Relaxed structures: NiCu2Al3

In NiCu2Al3, every Cu atom was replaced by Co or Ru. Each began in the structure of NiCu2Al3, and the atoms and the lattice relaxed within its symmetry.

NiCu2Al3 (P-3m1), relaxed in PBE (VASP):
{"group": "P-3m1", "cell": {"a": 4.172, "c": 5.116}, "sites": [["Al", "1a", 0, 0, 0], ["Al", "2d", "1/3", "2/3", 0.6591], ["Cu", "2d", "1/3", "2/3", 0.1658], ["Ni", "1b", 0, 0, 0.5]]}

NiCo2Al3 (P-3m1), spin-polarized, relaxed in PBE (VASP):
{"group": "P-3m1", "cell": {"a": 4.061, "c": 4.973}, "sites": [["Al", "1a", 0, 0, 0], ["Al", "2d", "1/3", "2/3", 0.6704], ["Co", "2d", "1/3", "2/3", 0.1674], ["Ni", "1b", 0, 0, 0.5]]}
